Relaxed structures: Zr3S3Se2Te

Biaxial strain was applied to Zr3S3Se2Te in the (0001) plane. Positive strain is tensile. Indices refer to the conventional cell of the ordered crystal (P3m1). The atoms and the rest of the lattice relaxed, so that the only stress is the imposed one.

Zr3S3Se2Te (P3m1), relaxed in rev-vdW-DF2 (VASP):
{"group": "P3m1", "cell": {"a": 3.723, "c": 18.332}, "sites": [["S", "1a", 0, 0, 0.2408], ["S", "1a", 0, 0, 0.926], ["S", "1c", "2/3", "1/3", 0.0822], ["Se", "1c", "2/3", "1/3", 0.4068], ["Se", "1c", "2/3", "1/3", 0.7669], ["Te", "1a", 0, 0, 0.5746], ["Zr", "1b", "1/3", "2/3", 0.0043], ["Zr", "1b", "1/3", "2/3", 0.317], ["Zr", "1b", "1/3", "2/3", 0.6814]]}

Zr3S3Se2Te (P3m1), -1.6% biaxial strain in the (0001) plane, relaxed in r2SCAN+D3(BJ) (VASP):
{"group": "P3m1", "cell": {"a": 3.69, "c": 18.54}, "sites": [["S", "1a", 0, 0, 0.241], ["S", "1a", 0, 0, 0.9268], ["S", "1c", "2/3", "1/3", 0.0816], ["Se", "1c", "2/3", "1/3", 0.4051], ["Se", "1c", "2/3", "1/3", 0.7662], ["Te", "1a", 0, 0, 0.5764], ["Zr", "1b", "1/3", "2/3", 0.0043], ["Zr", "1b", "1/3", "2/3", 0.3167], ["Zr", "1b", "1/3", "2/3", 0.6818]]}

Zr3S3Se2Te (P3m1), -1.6% biaxial strain in the (0001) plane, relaxed in rev-vdW-DF2 (VASP):
{"group": "P3m1", "cell": {"a": 3.663, "c": 18.461}, "sites": [["S", "1a", 0, 0, 0.2396], ["S", "1a", 0, 0, 0.925], ["S", "1c", "2/3", "1/3", 0.0831], ["Se", "1c", "2/3", "1/3", 0.4075], ["Se", "1c", "2/3", "1/3", 0.7681], ["Te", "1a", 0, 0, 0.5741], ["Zr", "1b", "1/3", "2/3", 0.0042], ["Zr", "1b", "1/3", "2/3", 0.3169], ["Zr", "1b", "1/3", "2/3", 0.6815]]}

Zr3S3Se2Te (P3m1), -0.8% biaxial strain in the (0001) plane, relaxed in r2SCAN+D3(BJ) (VASP):
{"group": "P3m1", "cell": {"a": 3.72, "c": 18.466}, "sites": [["S", "1a", 0, 0, 0.2416], ["S", "1a", 0, 0, 0.9273], ["S", "1c", "2/3", "1/3", 0.0811], ["Se", "1c", "2/3", "1/3", 0.4048], ["Se", "1c", "2/3", "1/3", 0.7657], ["Te", "1a", 0, 0, 0.5768], ["Zr", "1b", "1/3", "2/3", 0.0043], ["Zr", "1b", "1/3", "2/3", 0.3168], ["Zr", "1b", "1/3", "2/3", 0.6817]]}

Zr3S3Se2Te (P3m1), -0.8% biaxial strain in the (0001) plane, relaxed in rev-vdW-DF2 (VASP):
{"group": "P3m1", "cell": {"a": 3.693, "c": 18.393}, "sites": [["S", "1a", 0, 0, 0.2402], ["S", "1a", 0, 0, 0.9255], ["S", "1c", "2/3", "1/3", 0.0827], ["Se", "1c", "2/3", "1/3", 0.4072], ["Se", "1c", "2/3", "1/3", 0.7675], ["Te", "1a", 0, 0, 0.5743], ["Zr", "1b", "1/3", "2/3", 0.0043], ["Zr", "1b", "1/3", "2/3", 0.317], ["Zr", "1b", "1/3", "2/3", 0.6814]]}

Zr3S3Se2Te (P3m1), +0.8% biaxial strain in the (0001) plane, relaxed in r2SCAN+D3(BJ) (VASP):
{"group": "P3m1", "cell": {"a": 3.78, "c": 18.31}, "sites": [["S", "1a", 0, 0, 0.2427], ["S", "1a", 0, 0, 0.9282], ["S", "1c", "2/3", "1/3", 0.0802], ["Se", "1c", "2/3", "1/3", 0.4043], ["Se", "1c", "2/3", "1/3", 0.7644], ["Te", "1a", 0, 0, 0.5775], ["Zr", "1b", "1/3", "2/3", 0.0043], ["Zr", "1b", "1/3", "2/3", 0.3169], ["Zr", "1b", "1/3", "2/3", 0.6814]]}

Zr3S3Se2Te (P3m1), +0.8% biaxial strain in the (0001) plane, relaxed in rev-vdW-DF2 (VASP):
{"group": "P3m1", "cell": {"a": 3.752, "c": 18.262}, "sites": [["S", "1a", 0, 0, 0.2413], ["S", "1a", 0, 0, 0.9266], ["S", "1c", "2/3", "1/3", 0.0817], ["Se", "1c", "2/3", "1/3", 0.4065], ["Se", "1c", "2/3", "1/3", 0.7664], ["Te", "1a", 0, 0, 0.5748], ["Zr", "1b", "1/3", "2/3", 0.0043], ["Zr", "1b", "1/3", "2/3", 0.317], ["Zr", "1b", "1/3", "2/3", 0.6813]]}

Zr3S3Se2Te (P3m1), +1.6% biaxial strain in the (0001) plane, relaxed in r2SCAN+D3(BJ) (VASP):
{"group": "P3m1", "cell": {"a": 3.81, "c": 18.235}, "sites": [["S", "1a", 0, 0, 0.2432], ["S", "1a", 0, 0, 0.9288], ["S", "1c", "2/3", "1/3", 0.0797], ["Se", "1c", "2/3", "1/3", 0.4039], ["Se", "1c", "2/3", "1/3", 0.7639], ["Te", "1a", 0, 0, 0.5778], ["Zr", "1b", "1/3", "2/3", 0.0043], ["Zr", "1b", "1/3", "2/3", 0.3169], ["Zr", "1b", "1/3", "2/3", 0.6814]]}

Zr3S3Se2Te (P3m1), +1.6% biaxial strain in the (0001) plane, relaxed in rev-vdW-DF2 (VASP):
{"group": "P3m1", "cell": {"a": 3.782, "c": 18.179}, "sites": [["S", "1a", 0, 0, 0.2419], ["S", "1a", 0, 0, 0.9271], ["S", "1c", "2/3", "1/3", 0.0813], ["Se", "1c", "2/3", "1/3", 0.4063], ["Se", "1c", "2/3", "1/3", 0.7657], ["Te", "1a", 0, 0, 0.5751], ["Zr", "1b", "1/3", "2/3", 0.0044], ["Zr", "1b", "1/3", "2/3", 0.317], ["Zr", "1b", "1/3", "2/3", 0.6812]]}

Zr3S3Se2Te (P3m1), +1.6% biaxial strain in the (0001) plane, other dimensions held, relaxed in r2SCAN+D3(BJ) (VASP):
{"group": "P3m1", "cell": {"a": 3.81, "c": 18.388}, "sites": [["S", "1a", 0, 0, 0.2438], ["S", "1a", 0, 0, 0.9292], ["S", "1c", "2/3", "1/3", 0.079], ["Se", "1c", "2/3", "1/3", 0.4033], ["Se", "1c", "2/3", "1/3", 0.7635], ["Te", "1a", 0, 0, 0.5786], ["Zr", "1b", "1/3", "2/3", 0.0042], ["Zr", "1b", "1/3", "2/3", 0.3169], ["Zr", "1b", "1/3", "2/3", 0.6816]]}

Zr3S3Se2Te (P3m1), +1.6% biaxial strain in the (0001) plane, other dimensions held, relaxed in rev-vdW-DF2 (VASP):
{"group": "P3m1", "cell": {"a": 3.782, "c": 18.331}, "sites": [["S", "1a", 0, 0, 0.2426], ["S", "1a", 0, 0, 0.9275], ["S", "1c", "2/3", "1/3", 0.0807], ["Se", "1c", "2/3", "1/3", 0.4057], ["Se", "1c", "2/3", "1/3", 0.7651], ["Te", "1a", 0, 0, 0.5758], ["Zr", "1b", "1/3", "2/3", 0.0042], ["Zr", "1b", "1/3", "2/3", 0.3171], ["Zr", "1b", "1/3", "2/3", 0.6812]]}
